Relaxed structures: Rb3BiF6

In Rb3BiF6, a fraction x of the Rb atoms was replaced by K. Every composition used one cell of 10 atoms with 3 of these sites, and the atoms and the lattice relaxed.

Rb3BiF6 (R3), relaxed in LDA (GPAW):
{"group": "R3", "cell": {"a": 6.66, "c": 15.679}, "sites": [["Bi", "3a", 0, 0, 0.2726], ["F", "9b", 0.0091, 0.3952, 0.5495], ["F", "9b", 0.0306, 0.7695, 0.3645], ["Rb", "3a", 0, 0, 0.0034], ["Rb", "3a", 0, 0, 0.5089], ["Rb", "3a", 0, 0, 0.7683]]}

Rb3BiF6 (R3), relaxed in SCAN+rVV10 (VASP):
{"group": "R3", "cell": {"a": 6.802, "c": 15.775}, "sites": [["Bi", "3a", 0, 0, 0.2722], ["F", "9b", 0.0075, 0.3965, 0.5488], ["F", "9b", 0.0324, 0.7726, 0.3637], ["Rb", "3a", 0, 0, 0.006], ["Rb", "3a", 0, 0, 0.5119], ["Rb", "3a", 0, 0, 0.7674]]}

Rb3BiF6 (R3), relaxed in vdW-DF-cx (SIESTA):
{"group": "R3", "cell": {"a": 6.806, "c": 16.094}, "sites": [["Bi", "3a", 0, 0, 0.2752], ["F", "9b", 0.029, 0.7627, 0.3663], ["F", "9b", 0.0615, 0.3339, 0.8798], ["Rb", "3a", 0, 0, 0.0038], ["Rb", "3a", 0, 0, 0.5095], ["Rb", "3a", 0, 0, 0.7685]]}

KRb2BiF6 (R3), relaxed in r2SCAN (our DFT code):
{"group": "R3", "cell": {"a": 6.689, "c": 16.742}, "sites": [["Bi", "3a", 0, 0, 0.722], ["F", "9b", 0.0627, 0.3409, 0.7803], ["F", "9b", 0.0872, 0.6786, 0.3024], ["K", "3a", 0, 0, 0.0097], ["Rb", "3a", 0, 0, 0.2301], ["Rb", "3a", 0, 0, 0.4951]]}

KRb2BiF6 (R3), relaxed in PBEsol (our DFT code):
{"group": "R3", "cell": {"a": 6.628, "c": 17.07}, "sites": [["Bi", "3a", 0, 0, 0.2807], ["F", "9b", 0.0014, 0.3935, 0.5525], ["F", "9b", 0.0105, 0.7478, 0.3654], ["K", "3a", 0, 0, 0.9876], ["Rb", "3a", 0, 0, 0.5016], ["Rb", "3a", 0, 0, 0.7717]]}

KRb2BiF6 (R3), relaxed in LDA (GPAW):
{"group": "R3", "cell": {"a": 6.513, "c": 16.194}, "sites": [["Bi", "3a", 0, 0, 0.7235], ["F", "9b", 0.0634, 0.3464, 0.7809], ["F", "9b", 0.0827, 0.6748, 0.3009], ["K", "3a", 0, 0, 0.009], ["Rb", "3a", 0, 0, 0.2313], ["Rb", "3a", 0, 0, 0.4956]]}

KRb2BiF6 (R3), relaxed in SCAN+rVV10 (VASP):
{"group": "R3", "cell": {"a": 6.669, "c": 16.214}, "sites": [["Bi", "3a", 0, 0, 0.2754], ["F", "9b", 0.0111, 0.7543, 0.3648], ["F", "9b", 0.0125, 0.398, 0.5523], ["K", "3a", 0, 0, 0.9936], ["Rb", "3a", 0, 0, 0.5079], ["Rb", "3a", 0, 0, 0.7671]]}

KRb2BiF6 (R3), relaxed in vdW-DF-cx (SIESTA):
{"group": "R3", "cell": {"a": 6.681, "c": 16.322}, "sites": [["Bi", "3a", 0, 0, 0.2774], ["F", "9b", 0.0053, 0.7444, 0.3676], ["F", "9b", 0.0058, 0.3969, 0.5495], ["K", "3a", 0, 0, 0.9933], ["Rb", "3a", 0, 0, 0.5068], ["Rb", "3a", 0, 0, 0.7663]]}

K2RbBiF6 (R3), relaxed in PBEsol (our DFT code):
{"group": "R3", "cell": {"a": 6.583, "c": 16.639}, "sites": [["Bi", "3a", 0, 0, 0.2786], ["F", "9b", 0.0024, 0.3723, 0.553], ["F", "9b", 0.0029, 0.7482, 0.3673], ["K", "3a", 0, 0, 0.4973], ["K", "3a", 0, 0, 0.9883], ["Rb", "3a", 0, 0, 0.7702]]}

K2RbBiF6 (R3), relaxed in vdW-DF-cx (SIESTA):
{"group": "R3", "cell": {"a": 6.627, "c": 16.045}, "sites": [["Bi", "3a", 0, 0, 0.2754], ["F", "9b", 0.0072, 0.3744, 0.5513], ["F", "9b", 0.0805, 0.6691, 0.036], ["K", "3a", 0, 0, 0.5004], ["K", "3a", 0, 0, 0.9926], ["Rb", "3a", 0, 0, 0.7648]]}

K3BiF6 (R3), relaxed in PBEsol (our DFT code):
{"group": "R3", "cell": {"a": 6.497, "c": 16.306}, "sites": [["Bi", "3a", 0, 0, 0.2779], ["F", "9b", 0.0081, 0.3859, 0.5494], ["F", "9b", 0.0239, 0.7532, 0.3677], ["K", "3a", 0, 0, 0.4997], ["K", "3a", 0, 0, 0.7735], ["K", "3a", 0, 0, 0.993]]}

K3BiF6 (R3), relaxed in LDA (GPAW):
{"group": "R3", "cell": {"a": 6.377, "c": 15.365}, "sites": [["Bi", "3a", 0, 0, 0.2728], ["F", "9b", 0.0206, 0.388, 0.5495], ["F", "9b", 0.0231, 0.7554, 0.3679], ["K", "3a", 0, 0, 0.5024], ["K", "3a", 0, 0, 0.7704], ["K", "3a", 0, 0, 0.9973]]}

K3BiF6 (R3), relaxed in SCAN+rVV10 (VASP):
{"group": "R3", "cell": {"a": 6.526, "c": 15.418}, "sites": [["Bi", "3a", 0, 0, 0.272], ["F", "9b", 0.0194, 0.3895, 0.5493], ["F", "9b", 0.0251, 0.7594, 0.3669], ["K", "3a", 0, 0, 0.5056], ["K", "3a", 0, 0, 0.7691], ["K", "3a", 0, 0, 0.9998]]}

K3BiF6 (R3), relaxed in vdW-DF-cx (SIESTA):
{"group": "R3", "cell": {"a": 6.534, "c": 15.915}, "sites": [["Bi", "3a", 0, 0, 0.2757], ["F", "9b", 0.0114, 0.3872, 0.5477], ["F", "9b", 0.0217, 0.7495, 0.3691], ["K", "3a", 0, 0, 0.5022], ["K", "3a", 0, 0, 0.7705], ["K", "3a", 0, 0, 0.9966]]}
